Relaxed structures: Ba2CuO3

The amount of P in Ba2CuO3 was varied, by putting it in place of one Cu atom in cells of 54 and 30 atoms. In each cell the atoms and the lattice relaxed.

Ba2CuO3 (Immm), relaxed in HSEsol:
{"group": "Immm", "cell": {"a": 3.742, "b": 4.08, "c": 12.903}, "sites": [["Ba", "4i", 0, 0, 0.3545], ["Cu", "2a", 0, 0, 0], ["O", "2d", 0, 0.5, 0], ["O", "4i", 0, 0, 0.1467]]}

P substituting for Cu in Ba2CuO3 (Immm), 11.1% P, relaxed in r2SCAN:
54
Lattice="5.7051 6.3349 6.4394 5.7896 -6.3293 -6.5191 -5.6988 6.3364 -6.4464" pbc="T T T"
O 1.945 -1.987 -8.504
O 1.942 1.984 -8.506
Ba 3.882 0.005 -8.378
Ba 3.752 4.12 -8.341
Ba -3.647 4.197 -8.314
Ba 0.078 4.232 -8.346
Cu 1.895 -1.991 -6.504
O 1.838 -0.003 -6.511
O 5.759 0.014 -6.525
Cu 1.888 1.985 -6.503
O 1.898 3.925 -6.481
O -1.805 4.173 -6.459
Cu -1.744 6.337 -6.46
Cu 1.966 6.34 -6.466
O -4.099 6.31 -6.423
O 5.338 -5 -6.258
O 5.25 5.126 -6.173
O 5.802 -2.27 -4.621
Ba 3.896 -0.002 -4.648
O 5.8 2.289 -4.622
Ba -3.737 4.165 -4.632
Ba 0.019 4.224 -4.593
O 2.001 6.34 -4.561
O 1.949 -1.976 -4.508
O 1.931 1.963 -4.501
Ba 3.62 4.032 -4.543
O -1.731 6.336 -4.497
O 3.979 0 -1.979
O 7.711 0.001 -1.924
Ba 2.036 2.136 -1.855
Ba 5.775 2.101 -1.9
Ba 9.45 2.231 -1.919
O 0.062 4.016 -1.867
O 3.799 4.233 -1.926
Ba 5.681 6.329 -1.873
O 3.81 8.43 -1.943
O 0.066 8.669 -1.862
Ba 1.878 6.339 -1.845
P 0.095 0.012 -0.282
O 3.894 2.148 -0.011
O 7.605 2.402 -0.043
Cu 3.821 4.231 0.003
Cu 0.043 4.251 0.012
O 3.865 6.34 -0.008
Cu 0.043 8.438 0.012
Cu 3.829 8.435 -0.006
Ba 1.971 2.168 1.817
Ba 5.725 2.113 1.855
Ba 9.343 2.283 1.877
O 3.742 4.209 1.939
Ba 1.881 6.332 1.866
Ba 5.699 6.332 1.868
O 3.745 8.459 1.931
O 5.599 6.307 4.615

P substituting for Cu in Ba2CuO3 (Immm), 11.1% P, relaxed in PBEsol:
54
Lattice="5.654 6.2734 6.377 5.7374 -6.2683 -6.4552 -5.6483 6.2738 -6.3824" pbc="T T T"
O 1.929 -1.987 -8.421
O 1.927 1.985 -8.422
Ba 3.836 0.003 -8.294
Ba 3.722 4.081 -8.266
Ba 0.073 4.195 -8.268
Ba -3.619 4.153 -8.229
O 5.684 0.011 -6.46
Cu 1.876 -1.995 -6.44
O 1.814 -0.002 -6.449
Cu 1.87 1.989 -6.44
O 1.882 3.942 -6.416
O -1.79 4.134 -6.393
Cu -1.72 6.274 -6.396
Cu 1.941 6.276 -6.402
O -4.039 6.253 -6.35
O 5.276 -4.944 -6.185
O 5.211 5.039 -6.122
O 5.756 -2.249 -4.566
Ba 3.85 -0.002 -4.604
O 5.754 2.264 -4.566
Ba -3.707 4.119 -4.583
O 1.929 -1.972 -4.463
O 1.913 1.96 -4.458
Ba 3.589 3.999 -4.49
Ba 0.017 4.186 -4.541
O 1.982 6.276 -4.5
O -1.709 6.274 -4.44
O 3.947 0 -1.972
O 7.641 0.001 -1.921
Ba 5.72 2.076 -1.886
Ba 9.37 2.205 -1.902
O 0.071 3.975 -1.856
O 3.764 4.193 -1.915
O 3.774 8.347 -1.927
O 0.075 8.582 -1.853
Ba 2.018 2.119 -1.837
Ba 1.855 6.275 -1.826
Ba 5.63 6.269 -1.849
P 0.098 0.009 -0.283
O 3.86 2.13 -0.01
O 7.538 2.324 -0.04
Cu 0.05 4.207 0.013
Cu 3.784 4.191 0.006
O 3.828 6.276 -0.008
Cu 0.049 8.353 0.013
Cu 3.79 8.353 -0.002
Ba 5.671 2.087 1.842
Ba 1.95 2.151 1.801
Ba 5.649 6.27 1.842
Ba 9.257 2.257 1.872
O 3.705 4.168 1.931
Ba 1.86 6.271 1.851
O 3.707 8.377 1.924
O 5.555 6.252 4.543

P substituting for Cu in Ba2CuO3 (Immm), 20% P, relaxed in r2SCAN:
30
Lattice="7.7546 -4.0792 -0.0148 5.8972 2.16 -6.8054 5.817 2.063 6.702" pbc="T T T"
P 13.596 -1.93 -6.488
O 13.659 -1.754 -4.938
Ba 11.515 0.326 -4.867
Ba 7.895 0.032 -4.773
O 15.492 0.298 -2.304
Ba 10.072 -1.891 -2.088
Ba 13.698 -1.866 -2.064
O 7.784 -0.096 -1.995
O 11.739 0.179 -1.958
Ba 9.622 2.14 -1.802
O 8.837 -3.31 -0.34
O 18.037 0.587 -0.297
O 12.005 -2.362 -0.172
Cu 3.997 -0.097 -0.206
Cu 7.736 -0.077 -0.142
Cu 11.749 0.076 -0.074
Cu 15.484 0.304 -0.135
O 7.569 2.481 -0.133
O 11.829 2.716 -0.098
O 3.713 -1.94 -0.018
O 7.744 -0.107 1.71
Ba 5.87 2.087 1.692
Ba 9.546 2.058 1.661
Ba 9.977 -2.045 1.838
O 11.726 0.109 1.812
O 15.543 0.241 2.004
O 3.882 0.057 2.61
O 9.532 1.95 4.077
Ba 11.446 0.216 4.576
Ba 7.799 -0.005 4.667

P substituting for Cu in Ba2CuO3 (Immm), 20% P, relaxed in PBEsol:
30
Lattice="7.6829 -4.0488 -0.0205 5.8458 2.14 -6.7209 5.758 2.0476 6.6128" pbc="T T T"
P 13.469 -1.92 -6.412
O 13.533 -1.745 -4.856
Ba 11.403 0.334 -4.824
Ba 7.829 0.03 -4.724
O 15.352 0.276 -2.284
Ba 9.973 -1.862 -2.08
Ba 13.573 -1.851 -2.051
O 7.718 -0.097 -1.989
O 11.624 0.182 -1.954
Ba 9.537 2.116 -1.781
O 8.75 -3.256 -0.354
Cu 3.953 -0.08 -0.268
O 17.836 0.562 -0.31
O 11.895 -2.315 -0.178
Cu 7.663 -0.055 -0.14
Cu 11.631 0.06 -0.077
Cu 15.342 0.281 -0.139
O 7.501 2.421 -0.126
O 11.734 2.676 -0.111
O 3.684 -1.92 -0.019
Ba 9.463 2.036 1.646
O 7.676 -0.101 1.71
Ba 5.813 2.069 1.68
Ba 9.881 -2.034 1.808
O 11.602 0.111 1.803
O 15.396 0.225 1.969
O 3.841 0.058 2.563
O 9.452 1.94 4.057
Ba 11.353 0.207 4.511
Ba 7.729 -0.024 4.598

P substituting for Cu in Ba2CuO3 (Immm), 20% P, relaxed in HSEsol:
30
Lattice="7.6299 -4.0017 -0.0316 5.8434 2.1688 -6.7961 5.7173 2.04 6.6425" pbc="T T T"
O 9.436 0.268 -6.775
P 13.416 -1.826 -6.477
O 13.506 -1.669 -4.937
Ba 7.729 -0.022 -4.767
Ba 11.359 0.395 -4.85
O 15.258 0.358 -2.327
Ba 9.935 -1.875 -2.123
Ba 13.505 -1.785 -2.095
O 7.658 -0.074 -2.069
O 11.562 0.196 -2.002
Ba 9.522 2.143 -1.821
O 8.69 -3.21 -0.347
O 17.758 0.668 -0.321
O 11.814 -2.291 -0.231
Cu 3.899 -0.086 -0.178
Cu 7.637 -0.077 -0.223
Cu 15.274 0.361 -0.185
O 7.486 2.493 -0.191
Cu 11.572 0.077 -0.125
O 11.664 2.729 -0.143
O 7.653 -0.124 1.612
Ba 9.397 2.039 1.588
Ba 5.805 2.051 1.654
Ba 9.846 -1.986 1.809
O 11.556 0.144 1.759
O 15.323 0.281 1.928
O 4.085 0.287 2.664
O 9.327 1.899 3.964
Ba 11.222 0.237 4.527
Ba 7.636 0.015 4.621

P substituting for Cu in Ba2CuO3 (Immm), 20% P, relaxed in HSE06:
30
Lattice="7.7213 -4.0369 -0.0336 5.9275 2.2122 -6.9094 5.7997 2.087 6.7554" pbc="T T T"
O 9.532 0.296 -6.852
P 13.6 -1.797 -6.57
O 13.69 -1.645 -5.022
Ba 11.517 0.435 -4.916
Ba 7.797 -0.059 -4.834
O 15.453 0.445 -2.395
Ba 10.082 -1.922 -2.15
Ba 13.719 -1.728 -2.121
O 7.729 -0.047 -2.143
O 11.708 0.209 -2.023
Ba 9.672 2.201 -1.861
O 8.836 -3.273 -0.319
O 12.008 -2.341 -0.274
Cu 7.734 -0.085 -0.283
O 18.048 0.81 -0.316
Cu 15.488 0.435 -0.16
O 7.624 2.603 -0.204
Cu 3.959 -0.099 -0.148
Cu 11.713 0.101 -0.134
O 11.778 2.827 -0.12
O 7.75 -0.129 1.562
Ba 5.894 2.071 1.646
Ba 9.5 2.07 1.61
Ba 9.972 -1.984 1.85
O 11.703 0.153 1.765
O 15.536 0.34 1.99
O 4.224 0.368 2.751
O 9.378 1.895 3.993
Ba 11.331 0.277 4.601
Ba 7.722 0.05 4.75
